Cubic SrCaAlGa from first principles

This crystal was derived from SrCaMgGa (F-43m) by replacing Mg by Al.

The geometry is from PBEsol (our DFT code, 420 eV cutoff) under symmetry constraints. Values from the hybrid HSE06 (our DFT code) follow a separate relaxation.

Computing times, on virtual CPUs of a shared AMD EPYC server
Method | k-points | One run
PBEsol (our DFT code) | 8×8×8 | 12 s on 1 CPU
r2SCAN (our DFT code) | 8×8×8 | 21 s on 1 CPU
OFR2 (VASP) | 8×8×8 | not given
HSE06 (our DFT code) | 7×7×7 | 48 s on 2 CPUs
HSEsol (our DFT code) | 7×7×7 | 58 s on 2 CPUs
One run is the wall time to compute the 4-atom cell from scratch, at fixed geometry with those k-points, plus any analysis of its bands, orbitals and charges, which differs between methods.

A machine-learned potential finds that this structure, once disturbed, distorts and gains at least 49 meV per atom. The plasma energy is the unscreened one, from the bands' slopes on the Fermi surface, which was sampled on a fine grid of its own, and not on the k-mesh. It is not the plasmon's energy, which is shifted by transitions between bands. Among metals that have been measured, Drude fits to optical data mostly come within 10% of such values for simple and noble metals. They are up to about 40% lower for transition metals and their compounds, and lower still for strongly correlated ones. The product ρλ of resistivity and mean free path follows from the Fermi surface alone, which was sampled on a fine grid of its own, and not on the k-mesh. It assumes one mean free path λ for all electrons, and gives neither ρ nor λ by itself. The smaller it is, the less resistivity a thin film's or wire's surfaces add. As a guide to real films it is rough: among metals that have been measured, fits to resistivity against thickness match it for some, and are larger for most, at times tenfold. HSE06 tends to make a metal's bands too wide and its moments too large, so a GGA is often nearer to measurement.

The crystal is cubic (F-43m). Its primitive cell in extended XYZ format, in Å:
4
Lattice="0 3.7543 3.7543 3.7543 0 3.7543 3.7543 3.7543 0" pbc="T T T"
Al 5.631 5.631 5.631
Ca 3.754 3.754 3.754
Ga 1.877 1.877 1.877
Sr 0 0 0

At 0 K, PBEsol finds no imaginary vibration at the zone centre, though the machine-learned potential SevenNet-0 finds it unstable, with imaginary vibration at the zone centre (down to 33i cm⁻¹).

Formation energy (eV/atom): PBEsol gives −0.259, HSE06 gives −0.233
Volume per atom (Å³): PBEsol gives 26.46, HSE06 gives 27.77
Drude plasma energy (mean over directions), in eV: PBEsol gives 4.80
Resistivity times mean free path, ρλ (mean over directions), in 10⁻¹⁶ Ω m²: PBEsol gives 14.8

It has no band gap in PBEsol, and the states at the Fermi level are mainly Al p and Ga p. It has none in HSE06 or HSEsol either.